Relaxed structures: InGaSeTe

In strained InGaSeTe, one Ga atom in 8 was replaced by Si, Ge or Sn. All runs used one cell of 32 atoms, in which the atoms and the lattice normal to the strained plane relaxed.

InGaSeTe (P-6m2), under -0.5% of biaxial strain in the (0001) plane (on the ordered crystal's own axes), relaxed in PBE+D3(BJ) (GPAW):
{"group": "P-6m2", "cell": {"a": 4.024, "c": 16.741}, "sites": [["Ga", "2h", "1/3", "2/3", 0.4264], ["In", "2i", "2/3", "1/3", 0.0824], ["Se", "2i", "2/3", "1/3", 0.363], ["Te", "2h", "1/3", "2/3", 0.1749]]}

Si substituting for Ga in InGaSeTe (P-6m2), under -0.5% of biaxial strain in the (0001) plane (on the ordered crystal's own axes), 1 in 8, spin-polarized, relaxed in PBE+D3(BJ) (GPAW):
{"group": "P3m1", "cell": {"a": 8.048, "c": 16.689}, "sites": [["Ga", "1a", 0, 0, 0.571], ["Ga", "3d", 0.0038, 0.5019, 0.5737], ["Ga", "3d", 0.0091, 0.5045, 0.4256], ["In", "1b", "1/3", "2/3", 0.0842], ["In", "1b", "1/3", "2/3", 0.918], ["In", "3d", 0.3343, 0.1671, 0.9177], ["In", "3d", 0.3344, 0.1672, 0.0831], ["Se", "1b", "1/3", "2/3", 0.3575], ["Se", "1b", "1/3", "2/3", 0.6398], ["Se", "3d", 0.315, 0.1575, 0.3656], ["Se", "3d", 0.3299, 0.1649, 0.6347], ["Si", "1a", 0, 0, 0.4232], ["Te", "1a", 0, 0, 0.175], ["Te", "1a", 0, 0, 0.8254], ["Te", "3d", 0.0001, 0.5, 0.8246], ["Te", "3d", 0.5006, 0.0011, 0.177]]}

Ge substituting for Ga in InGaSeTe (P-6m2), under -0.5% of biaxial strain in the (0001) plane (on the ordered crystal's own axes), 1 in 8, spin-polarized, relaxed in PBE+D3(BJ) (GPAW):
{"group": "P3m1", "cell": {"a": 8.048, "c": 16.76}, "sites": [["Ga", "1a", 0, 0, 0.5734], ["Ga", "3d", 0.0007, 0.5004, 0.4277], ["Ga", "3d", 0.001, 0.5005, 0.5744], ["Ge", "1a", 0, 0, 0.4192], ["In", "1b", "1/3", "2/3", 0.0818], ["In", "1b", "1/3", "2/3", 0.9172], ["In", "3d", 0.3335, 0.1668, 0.9181], ["In", "3d", 0.334, 0.167, 0.0829], ["Se", "1b", "1/3", "2/3", 0.3635], ["Se", "1b", "1/3", "2/3", 0.6381], ["Se", "3d", 0.3338, 0.1669, 0.6369], ["Se", "3d", 0.3461, 0.1731, 0.3617], ["Te", "1a", 0, 0, 0.1751], ["Te", "1a", 0, 0, 0.8258], ["Te", "3d", 0.0011, 0.5005, 0.1751], ["Te", "3d", 0.5004, 0.0008, 0.8252]]}

Sn substituting for Ga in InGaSeTe (P-6m2), under -0.5% of biaxial strain in the (0001) plane (on the ordered crystal's own axes), 1 in 8, spin-polarized, relaxed in PBE+D3(BJ) (GPAW):
{"group": "P3m1", "cell": {"a": 8.048, "c": 16.842}, "sites": [["Ga", "1a", 0, 0, 0.5818], ["Ga", "3d", 0.5006, 0.0012, 0.5746], ["Ga", "3d", 0.5008, 0.0016, 0.428], ["In", "1b", "1/3", "2/3", 0.0806], ["In", "1b", "1/3", "2/3", 0.9171], ["In", "3d", 0.334, 0.167, 0.9182], ["In", "3d", 0.3344, 0.1672, 0.0822], ["Se", "1b", "1/3", "2/3", 0.3651], ["Se", "1b", "1/3", "2/3", 0.6365], ["Se", "3d", 0.3405, 0.1703, 0.64], ["Se", "3d", 0.3614, 0.1807, 0.3571], ["Sn", "1a", 0, 0, 0.4193], ["Te", "1a", 0, 0, 0.1739], ["Te", "1a", 0, 0, 0.8265], ["Te", "3d", 0.0019, 0.501, 0.174], ["Te", "3d", 0.5003, 0.0005, 0.8256]]}
